Relaxed structures: HfTiO4

One point defect at a time was put into HfTiO4: Hf vacancy; O interstitial; Hf interstitial. The perfect cell has 24 atoms. Its lattice was held, and the atoms relaxed.

A neutral Hf vacancy in HfTiO4 (Pmc21), 24-atom cell, spin-polarized, relaxed in r2SCAN:
23
Lattice="0 6.1355 3.8615 0 6.1355 -3.8615 -9.3284 0 0" pbc="T T T"
O -4.651 4.891 -2.045
Ti -3.63 3.234 -1.913
O -7.655 5.793 -1.95
Ti -5.603 6.328 -1.891
O -4.598 7.829 -1.853
O -1.876 9.019 -1.944
Hf -8.062 0.109 0
O -6.179 0.583 0
O -9.248 1.572 0
Hf -1.27 3.071 0
O -3.397 3.472 0
O -0.205 4.672 0
Hf -8.206 6.096 0
O -6.104 6.318 0
O -0.281 7.665 0
O -8.401 8.242 0
O -3.416 9.779 0
Ti -3.63 3.234 1.913
O -7.655 5.793 1.95
Ti -5.603 6.328 1.891
O -4.598 7.829 1.853
O -1.876 9.019 1.944
O -4.651 4.891 2.045

A neutral Hf vacancy in HfTiO4 (Pmc21), 24-atom cell, spin-polarized, relaxed in PBEsol:
23
Lattice="0 6.1313 3.8515 0 6.1313 -3.8515 -9.3113 0 0" pbc="T T T"
O -4.641 4.876 -2.021
Ti -3.622 3.218 -1.941
O -7.649 5.792 -1.945
Ti -5.597 6.317 -1.886
O -4.58 7.799 -1.858
O -1.861 9.008 -1.929
Hf -8.048 0.13 0
O -6.162 0.58 0
O -9.218 1.606 0
Hf -1.279 3.09 0
O -3.378 3.455 0
O -0.237 4.706 0
Hf -8.197 6.108 0
O -6.094 6.307 0
O -0.259 7.704 0
O -8.349 8.251 0
O -3.475 9.72 0
Ti -3.622 3.218 1.941
O -7.649 5.792 1.945
Ti -5.597 6.317 1.886
O -4.58 7.799 1.858
O -1.861 9.008 1.929
O -4.641 4.876 2.021

A neutral O interstitial in HfTiO4 (Pmc21), 24-atom cell, relaxed in r2SCAN:
25
Lattice="0 6.1355 3.8615 0 6.1355 -3.8615 -9.3284 0 0" pbc="T T T"
Hf -8.13 6.141 -3.852
O -4.66 4.55 -1.895
O -7.566 5.776 -1.905
Ti -5.614 6.054 -1.903
O -4.625 7.607 -1.939
O -1.732 8.998 -1.909
Ti -3.683 9.129 -1.92
O -8.856 1.824 -0.749
O -6.058 0.022 0.009
Hf -1.106 3.045 0.009
O -3.215 3.084 0.009
O -0.305 4.771 0.009
Hf -8.186 6.106 0.009
O -6.051 6.217 0.009
O -9.083 7.808 0.009
O -3.261 9.234 0.009
Hf -1.117 9.22 0.009
O -0.216 10.931 0.009
O -8.856 1.824 0.767
O -4.66 4.55 1.913
O -7.566 5.776 1.923
Ti -5.614 6.054 1.921
O -1.732 8.998 1.927
Ti -3.683 9.129 1.938
O -4.625 7.607 1.958

A neutral O interstitial in HfTiO4 (Pmc21), 24-atom cell, relaxed in PBEsol:
25
Lattice="0 6.1313 3.8515 0 6.1313 -3.8515 -9.3113 0 0" pbc="T T T"
Hf -8.116 6.14 -3.842
O -4.648 4.551 -1.891
O -7.552 5.773 -1.899
Ti -5.605 6.052 -1.898
O -4.622 7.606 -1.934
O -1.73 8.978 -1.904
Ti -3.676 9.124 -1.915
O -8.838 1.825 -0.746
O -6.045 0.021 0.009
Hf -1.103 3.039 0.009
O -3.209 3.089 0.009
O -0.3 4.764 0.009
Hf -8.171 6.102 0.009
O -6.039 6.212 0.009
O -9.072 7.8 0.009
O -3.256 9.234 0.009
Hf -1.116 9.213 0.009
O -0.208 10.918 0.009
O -8.838 1.825 0.764
O -4.648 4.551 1.909
O -7.552 5.773 1.917
Ti -5.605 6.052 1.916
O -1.73 8.978 1.922
Ti -3.676 9.124 1.933
O -4.622 7.606 1.952

A neutral Hf interstitial in HfTiO4 (Pmc21), 24-atom cell, spin-polarized, relaxed in r2SCAN:
25
Lattice="0 6.1355 3.8615 0 6.1355 -3.8615 -9.3284 0 0" pbc="T T T"
Ti -3.664 3.495 -2.037
O -4.393 5.182 -1.984
O -7.554 5.683 -1.963
Ti -5.68 6.443 -1.877
O -4.989 8.291 -1.862
O -1.82 8.876 -1.93
O -6.346 0.744 0
O -0.29 1.036 0
Hf -5.384 2.54 0
Hf -1.241 2.725 0
O -3.432 3.299 0
O -9.244 4.089 0
Hf -8.157 5.733 0
O -6.195 6.502 0
O -0.145 7.154 0
Hf -1.146 8.837 0
O -3.171 9.546 0
O -9.196 10.251 0
Hf -8.254 11.96 0
Ti -5.68 6.443 1.877
O -4.989 8.291 1.862
O -1.82 8.876 1.93
Ti -3.664 3.495 2.037
O -4.393 5.182 1.984
O -7.554 5.683 1.963

A neutral Hf interstitial in HfTiO4 (Pmc21), 24-atom cell, spin-polarized, relaxed in PBEsol:
25
Lattice="0 6.1313 3.8515 0 6.1313 -3.8515 -9.3113 0 0" pbc="T T T"
Ti -3.68 3.484 -2.03
O -4.412 5.166 -1.964
O -7.545 5.739 -1.952
Ti -5.662 6.438 -1.881
O -1.834 8.892 -1.919
O -4.955 8.237 -1.813
O -6.291 0.599 0
O -0.283 1.078 0
Hf -5.293 2.39 0
Hf -1.257 2.753 0
O -3.418 3.293 0
O -9.272 4.148 0
Hf -8.147 5.756 0
O -6.14 6.462 0
O -0.133 7.192 0
Hf -1.153 8.859 0
O -3.184 9.562 0
O -9.187 10.274 0
Hf -8.251 11.978 0
O -4.955 8.237 1.813
Ti -5.662 6.438 1.881
O -1.834 8.892 1.919
Ti -3.68 3.484 2.03
O -4.412 5.166 1.964
O -7.545 5.739 1.952
